Relaxed structures: Ti3Zn3N

In Ti3Zn3N, one Ti atom in 12 was replaced by V, Zr or Mo. All runs used one cell of 28 atoms, in which the atoms and the lattice relaxed.

Ti3Zn3N (Fd-3m), relaxed in optPBE-vdW (VASP):
{"group": "Fd-3m", "origin": 2, "cell": {"a": 11.529}, "sites": [["N", "16d", 0, 0, 0.5], ["Ti", "48f", 0.0537, 0.375, 0.875], ["Zn", "16c", 0, 0, 0], ["Zn", "32e", 0.0395, 0.0395, 0.2105]]}

Ti3Zn3N (Fd-3m), relaxed in r2SCAN+SOC (our DFT code):
{"group": "Fd-3m", "origin": 2, "cell": {"a": 11.399}, "sites": [["N", "16d", 0, 0, 0.5], ["Ti", "48f", 0.0553, 0.375, 0.875], ["Zn", "16c", 0, 0, 0], ["Zn", "32e", 0.0409, 0.0409, 0.2091]]}

V substituting for Ti in Ti3Zn3N (Fd-3m), 1 in 12, relaxed in r2SCAN (our DFT code):
{"group": "Imm2", "cell": {"a": 8.014, "b": 8.06, "c": 11.378}, "sites": [["N", "4c", 0.2482, 0.5, 0.6243], ["N", "4d", 0, 0.2506, 0.8756], ["Ti", "2a", 0, 0, 0.1768], ["Ti", "2a", 0, 0, 0.822], ["Ti", "2b", 0, 0.5, 0.9303], ["Ti", "8e", 0.1792, 0.3191, 0.7491], ["Ti", "8e", 0.1836, 0.1808, 0], ["V", "2b", 0, 0.5, 0.5815], ["Zn", "4c", 0.1673, 0.5, 0.3345], ["Zn", "4c", 0.1681, 0, 0.4149], ["Zn", "4c", 0.2483, 0, 0.6251], ["Zn", "4d", 0, 0.1702, 0.5822], ["Zn", "4d", 0, 0.2505, 0.3745], ["Zn", "4d", 0, 0.3322, 0.1653]]}

V substituting for Ti in Ti3Zn3N (Fd-3m), 1 in 12, relaxed in PBEsol (our DFT code):
{"group": "Imm2", "cell": {"a": 7.962, "b": 8.008, "c": 11.309}, "sites": [["N", "4c", 0.2478, 0.5, 0.6242], ["N", "4d", 0, 0.2506, 0.8757], ["Ti", "2a", 0, 0, 0.1773], ["Ti", "2a", 0, 0, 0.8215], ["Ti", "2b", 0, 0.5, 0.931], ["Ti", "8e", 0.179, 0.3193, 0.749], ["Ti", "8e", 0.1835, 0.181, 0.0001], ["V", "2b", 0, 0.5, 0.5799], ["Zn", "4c", 0.1681, 0.5, 0.3349], ["Zn", "4c", 0.1689, 0, 0.4145], ["Zn", "4c", 0.2482, 0, 0.6252], ["Zn", "4d", 0, 0.1712, 0.5826], ["Zn", "4d", 0, 0.2506, 0.3747], ["Zn", "4d", 0, 0.3313, 0.1651]]}

V substituting for Ti in Ti3Zn3N (Fd-3m), 1 in 12, relaxed in optPBE-vdW (VASP):
{"group": "Imm2", "cell": {"a": 8.101, "b": 8.155, "c": 11.511}, "sites": [["N", "4c", 0.2484, 0.5, 0.6244], ["N", "4d", 0, 0.2505, 0.8757], ["Ti", "2a", 0, 0, 0.175], ["Ti", "2a", 0, 0, 0.8239], ["Ti", "2b", 0, 0.5, 0.9286], ["Ti", "8e", 0.1782, 0.3205, 0.7493], ["Ti", "8e", 0.1825, 0.1796, 0.0001], ["V", "2b", 0, 0.5, 0.5838], ["Zn", "4c", 0.1698, 0.5, 0.3358], ["Zn", "4c", 0.1708, 0, 0.4137], ["Zn", "4c", 0.2477, 0, 0.6254], ["Zn", "4d", 0, 0.1735, 0.5831], ["Zn", "4d", 0, 0.25, 0.3738], ["Zn", "4d", 0, 0.3296, 0.1636]]}

V substituting for Ti in Ti3Zn3N (Fd-3m), 1 in 12, relaxed in r2SCAN+SOC (our DFT code):
{"group": "Imm2", "cell": {"a": 8.014, "b": 8.06, "c": 11.377}, "sites": [["N", "4c", 0.2482, 0.5, 0.6243], ["N", "4d", 0, 0.2507, 0.8756], ["Ti", "2a", 0, 0, 0.1768], ["Ti", "2a", 0, 0, 0.822], ["Ti", "2b", 0, 0.5, 0.9303], ["Ti", "8e", 0.1792, 0.3192, 0.7491], ["Ti", "8e", 0.1837, 0.1807, 0], ["V", "2b", 0, 0.5, 0.5813], ["Zn", "4c", 0.1672, 0.5, 0.3345], ["Zn", "4c", 0.168, 0, 0.4149], ["Zn", "4c", 0.2483, 0, 0.6251], ["Zn", "4d", 0, 0.1702, 0.5822], ["Zn", "4d", 0, 0.2506, 0.3746], ["Zn", "4d", 0, 0.3321, 0.1654]]}

V substituting for Ti in Ti3Zn3N (Fd-3m), 1 in 12, relaxed in HSE06 (our DFT code):
{"group": "Imm2", "cell": {"a": 8.026, "b": 8.097, "c": 11.4}, "sites": [["N", "4c", 0.2487, 0.5, 0.6245], ["N", "4d", 0, 0.2506, 0.8755], ["Ti", "2a", 0, 0, 0.1719], ["Ti", "2a", 0, 0, 0.8255], ["Ti", "2b", 0, 0.5, 0.9264], ["Ti", "8e", 0.1782, 0.3207, 0.7495], ["Ti", "8e", 0.1821, 0.1791, 0], ["V", "2b", 0, 0.5, 0.5875], ["Zn", "4c", 0.1684, 0.5, 0.3358], ["Zn", "4c", 0.1696, 0, 0.4142], ["Zn", "4c", 0.2477, 0, 0.6256], ["Zn", "4d", 0, 0.1726, 0.5824], ["Zn", "4d", 0, 0.2496, 0.3733], ["Zn", "4d", 0, 0.3306, 0.1639]]}

Zr substituting for Ti in Ti3Zn3N (Fd-3m), 1 in 12, relaxed in r2SCAN (our DFT code):
{"group": "Imm2", "cell": {"a": 8.086, "b": 8.15, "c": 11.433}, "sites": [["N", "4c", 0.2497, 0, 0.1261], ["N", "4d", 0, 0.2422, 0.8728], ["Ti", "2a", 0, 0, 0.1817], ["Ti", "2a", 0, 0, 0.8167], ["Ti", "2b", 0, 0.5, 0.5714], ["Ti", "8e", 0.1801, 0.1759, 0.9998], ["Ti", "8e", 0.1819, 0.3184, 0.7488], ["Zn", "4c", 0.1621, 0, 0.4145], ["Zn", "4c", 0.1676, 0.5, 0.3341], ["Zn", "4c", 0.248, 0, 0.6262], ["Zn", "4d", 0, 0.169, 0.5834], ["Zn", "4d", 0, 0.2526, 0.3756], ["Zn", "4d", 0, 0.3303, 0.1671], ["Zr", "2b", 0, 0.5, 0.9364]]}

Zr substituting for Ti in Ti3Zn3N (Fd-3m), 1 in 12, relaxed in PBEsol (our DFT code):
{"group": "Imm2", "cell": {"a": 8.034, "b": 8.102, "c": 11.352}, "sites": [["N", "4c", 0.2496, 0, 0.1261], ["N", "4d", 0, 0.2422, 0.8728], ["Ti", "2a", 0, 0, 0.1818], ["Ti", "2a", 0, 0, 0.8162], ["Ti", "2b", 0, 0.5, 0.5715], ["Ti", "8e", 0.1802, 0.1761, 0.9998], ["Ti", "8e", 0.1822, 0.3181, 0.749], ["Zn", "4c", 0.1625, 0, 0.4141], ["Zn", "4c", 0.1684, 0.5, 0.3344], ["Zn", "4c", 0.2483, 0, 0.6259], ["Zn", "4d", 0, 0.1698, 0.5839], ["Zn", "4d", 0, 0.2527, 0.3757], ["Zn", "4d", 0, 0.3295, 0.1666], ["Zr", "2b", 0, 0.5, 0.9362]]}

Zr substituting for Ti in Ti3Zn3N (Fd-3m), 1 in 12, relaxed in optPBE-vdW (VASP):
{"group": "Imm2", "cell": {"a": 8.175, "b": 8.246, "c": 11.56}, "sites": [["N", "4c", 0.2497, 0, 0.1261], ["N", "4d", 0, 0.2426, 0.873], ["Ti", "2a", 0, 0, 0.1801], ["Ti", "2a", 0, 0, 0.8179], ["Ti", "2b", 0, 0.5, 0.5728], ["Ti", "8e", 0.1783, 0.1742, 0.9999], ["Ti", "8e", 0.1801, 0.3203, 0.749], ["Zn", "4c", 0.1642, 0, 0.4128], ["Zn", "4c", 0.1706, 0.5, 0.3353], ["Zn", "4c", 0.2479, 0, 0.626], ["Zn", "4d", 0, 0.1722, 0.5849], ["Zn", "4d", 0, 0.2531, 0.3757], ["Zn", "4d", 0, 0.3272, 0.1654], ["Zr", "2b", 0, 0.5, 0.9357]]}

Zr substituting for Ti in Ti3Zn3N (Fd-3m), 1 in 12, relaxed in r2SCAN+SOC (our DFT code):
{"group": "Imm2", "cell": {"a": 8.086, "b": 8.149, "c": 11.433}, "sites": [["N", "4c", 0.2497, 0, 0.1261], ["N", "4d", 0, 0.2422, 0.8728], ["Ti", "2a", 0, 0, 0.1818], ["Ti", "2a", 0, 0, 0.8167], ["Ti", "2b", 0, 0.5, 0.5714], ["Ti", "8e", 0.1801, 0.1759, 0.9998], ["Ti", "8e", 0.1819, 0.3184, 0.7488], ["Zn", "4c", 0.1621, 0, 0.4145], ["Zn", "4c", 0.1676, 0.5, 0.3341], ["Zn", "4c", 0.248, 0, 0.6262], ["Zn", "4d", 0, 0.169, 0.5833], ["Zn", "4d", 0, 0.2526, 0.3756], ["Zn", "4d", 0, 0.3303, 0.1671], ["Zr", "2b", 0, 0.5, 0.9364]]}

Zr substituting for Ti in Ti3Zn3N (Fd-3m), 1 in 12, relaxed in HSE06 (our DFT code):
{"group": "Imm2", "cell": {"a": 8.107, "b": 8.175, "c": 11.476}, "sites": [["N", "4c", 0.2497, 0, 0.1259], ["N", "4d", 0, 0.2422, 0.873], ["Ti", "2a", 0, 0, 0.1793], ["Ti", "2a", 0, 0, 0.8189], ["Ti", "2b", 0, 0.5, 0.5732], ["Ti", "8e", 0.177, 0.1729, 0.9999], ["Ti", "8e", 0.1784, 0.3219, 0.7486], ["Zn", "4c", 0.1639, 0, 0.4132], ["Zn", "4c", 0.1696, 0.5, 0.335], ["Zn", "4c", 0.2478, 0, 0.6264], ["Zn", "4d", 0, 0.1712, 0.5842], ["Zn", "4d", 0, 0.253, 0.3757], ["Zn", "4d", 0, 0.328, 0.166], ["Zr", "2b", 0, 0.5, 0.9355]]}

Mo substituting for Ti in Ti3Zn3N (Fd-3m), 1 in 12, relaxed in r2SCAN (our DFT code):
{"group": "Imm2", "cell": {"a": 8.053, "b": 8.068, "c": 11.37}, "sites": [["Mo", "2b", 0, 0.5, 0.5772], ["N", "4c", 0.2444, 0, 0.125], ["N", "4d", 0, 0.2512, 0.8757], ["Ti", "2a", 0, 0, 0.1784], ["Ti", "2a", 0, 0, 0.821], ["Ti", "2b", 0, 0.5, 0.9316], ["Ti", "8e", 0.1778, 0.3188, 0.7487], ["Ti", "8e", 0.1827, 0.1806, 0.9998], ["Zn", "4c", 0.167, 0.5, 0.3353], ["Zn", "4c", 0.1692, 0, 0.4148], ["Zn", "4c", 0.2497, 0, 0.6255], ["Zn", "4d", 0, 0.1657, 0.5823], ["Zn", "4d", 0, 0.2497, 0.3746], ["Zn", "4d", 0, 0.3326, 0.1657]]}

Mo substituting for Ti in Ti3Zn3N (Fd-3m), 1 in 12, relaxed in PBEsol (our DFT code):
{"group": "Imm2", "cell": {"a": 8.0, "b": 8.017, "c": 11.302}, "sites": [["Mo", "2b", 0, 0.5, 0.576], ["N", "4c", 0.2455, 0, 0.1248], ["N", "4d", 0, 0.251, 0.8758], ["Ti", "2a", 0, 0, 0.1789], ["Ti", "2a", 0, 0, 0.8207], ["Ti", "2b", 0, 0.5, 0.9321], ["Ti", "8e", 0.1775, 0.3189, 0.7486], ["Ti", "8e", 0.1825, 0.1811, 0.9999], ["Zn", "4c", 0.1679, 0.5, 0.3356], ["Zn", "4c", 0.17, 0, 0.4143], ["Zn", "4c", 0.2498, 0, 0.6255], ["Zn", "4d", 0, 0.1663, 0.5827], ["Zn", "4d", 0, 0.2499, 0.3748], ["Zn", "4d", 0, 0.3317, 0.1655]]}

Mo substituting for Ti in Ti3Zn3N (Fd-3m), 1 in 12, relaxed in optPBE-vdW (VASP):
{"group": "Imm2", "cell": {"a": 8.14, "b": 8.161, "c": 11.502}, "sites": [["Mo", "2b", 0, 0.5, 0.579], ["N", "4c", 0.2446, 0, 0.125], ["N", "4d", 0, 0.251, 0.8758], ["Ti", "2a", 0, 0, 0.1772], ["Ti", "2a", 0, 0, 0.8227], ["Ti", "2b", 0, 0.5, 0.9303], ["Ti", "8e", 0.1766, 0.3202, 0.7488], ["Ti", "8e", 0.1815, 0.1795, 0.9999], ["Zn", "4c", 0.1695, 0.5, 0.3365], ["Zn", "4c", 0.1721, 0, 0.4135], ["Zn", "4c", 0.2497, 0, 0.6257], ["Zn", "4d", 0, 0.168, "7/12"], ["Zn", "4d", 0, 0.2493, 0.3741], ["Zn", "4d", 0, 0.3298, 0.1641]]}

Mo substituting for Ti in Ti3Zn3N (Fd-3m), 1 in 12, relaxed in r2SCAN+SOC (our DFT code):
{"group": "Imm2", "cell": {"a": 8.053, "b": 8.068, "c": 11.37}, "sites": [["Mo", "2b", 0, 0.5, 0.5773], ["N", "4c", 0.2444, 0, 0.125], ["N", "4d", 0, 0.2512, 0.8757], ["Ti", "2a", 0, 0, 0.1785], ["Ti", "2a", 0, 0, 0.8211], ["Ti", "2b", 0, 0.5, 0.9316], ["Ti", "8e", 0.1778, 0.3188, 0.7487], ["Ti", "8e", 0.1828, 0.1806, 0.9998], ["Zn", "4c", 0.167, 0.5, 0.3352], ["Zn", "4c", 0.1692, 0, 0.4148], ["Zn", "4c", 0.2497, 0, 0.6255], ["Zn", "4d", 0, 0.1656, 0.5823], ["Zn", "4d", 0, 0.2497, 0.3746], ["Zn", "4d", 0, 0.3326, 0.1657]]}

Mo substituting for Ti in Ti3Zn3N (Fd-3m), 1 in 12, relaxed in HSE06 (our DFT code):
{"group": "Imm2", "cell": {"a": 8.069, "b": 8.101, "c": 11.386}, "sites": [["Mo", "2b", 0, 0.5, 0.5815], ["N", "4c", 0.2434, 0, 0.125], ["N", "4d", 0, 0.251, 0.8756], ["Ti", "2a", 0, 0, 0.1743], ["Ti", "2a", 0, 0, 0.8242], ["Ti", "2b", 0, 0.5, 0.9279], ["Ti", "8e", 0.1765, 0.3206, 0.7487], ["Ti", "8e", 0.181, 0.1789, 0.9999], ["Zn", "4c", 0.168, 0.5, 0.3367], ["Zn", "4c", 0.171, 0, 0.4142], ["Zn", "4c", 0.2495, 0, 0.6261], ["Zn", "4d", 0, 0.1672, 0.583], ["Zn", "4d", 0, 0.2489, 0.3739], ["Zn", "4d", 0, 0.3314, 0.1645]]}
